Computed properties of HfVNbN3 (I4mm)

This crystal was built from HfTiNbN3 (I4mm; itself made from HfN by substitution) by replacing Ti by V.

The geometry is from r2SCAN (500 eV cutoff) under symmetry constraints. Values from PBEsol follow a separate relaxation.

Computing times, on virtual CPUs of a shared Intel Xeon (Granite Rapids) server
Method | k-points | One run
r2SCAN | 12×12×12 | 3.1 min on 1 CPU
PBEsol | 12×12×12 | 94 s on 1 CPU
r2SCAN+SOC | 12×12×12 | 13 min on 1 CPU
One run is the wall time to compute the 6-atom cell from scratch, at fixed geometry with those k-points, plus any analysis of its bands, orbitals and charges, which differs between methods.

A machine-learned potential finds that this structure, once disturbed, distorts and gains at least 17 meV per atom. The plasma energy is the unscreened one, from the bands' slopes on the Fermi surface, which was sampled on a fine grid of its own, and not on the k-mesh. It is not the plasmon's energy, which is shifted by transitions between bands. Among metals that have been measured, Drude fits to optical data mostly come within 10% of such values for simple and noble metals. They are up to about 40% lower for transition metals and their compounds, and lower still for strongly correlated ones. The mean over directions is a root mean square, and can be far from the value in any one direction: here the values in the basal plane and along c differ by a factor of up to 9.0. In so anisotropic a metal, the value for the direction that conducts least is rough, and can be off twofold or more. Spin-orbit coupling can matter with Hf: in tests on metals with 5d elements, it lowered the plasma energy by 5% typically and 17% at most. The product ρλ of resistivity and mean free path follows from the Fermi surface alone, which was sampled on a fine grid of its own, and not on the k-mesh. It assumes one mean free path λ for all electrons, and gives neither ρ nor λ by itself. The smaller it is, the less resistivity a thin film's or wire's surfaces add. As a guide to real films it is rough: among metals that have been measured, fits to resistivity against thickness match it for some, and are larger for most, at times tenfold. The mean over directions is a harmonic one, and can be far from the value in any one direction: here the values in the basal plane and along c differ more than tenfold. Spin-orbit coupling can matter with Hf: in tests on W and Pt, it raised ρλ by 10 to 25%.

data_HfVNbN3
_symmetry_space_group_name_H-M 'I4mm'
_symmetry_Int_Tables_number 107
_cell_length_a 3.083
_cell_length_b 3.083
_cell_length_c 13.348
_cell_angle_alpha 90
_cell_angle_beta 90
_cell_angle_gamma 90
loop_
_atom_site_label
_atom_site_fract_x
_atom_site_fract_y
_atom_site_fract_z
N1 0 0 0.1636
N2 0 0 0.8371
N3 0 0 0.5001
V1 0 0 0.3228
Nb1 0 0 0.6828
Hf1 0 0 0.9937

At 0 K, PBEsol finds no imaginary vibration at the zone centre, though the machine-learned potential PET-MAD-S 1.6 finds it unstable, with imaginary vibration in a supercell of 24 atoms (down to 181i cm⁻¹).

Formation energy (eV/atom): r2SCAN gives −1.390, PBEsol gives −1.374
Volume per atom (Å³): r2SCAN gives 10.57, PBEsol gives 10.35
Drude plasma energy (mean over directions), in eV: r2SCAN gives 6.40, PBEsol gives 6.62
Resistivity times mean free path, ρλ (mean over directions), in 10⁻¹⁶ Ω m²: r2SCAN gives 7.26, PBEsol gives 6.87

It has no band gap in r2SCAN, and the states at the Fermi level are mainly V d.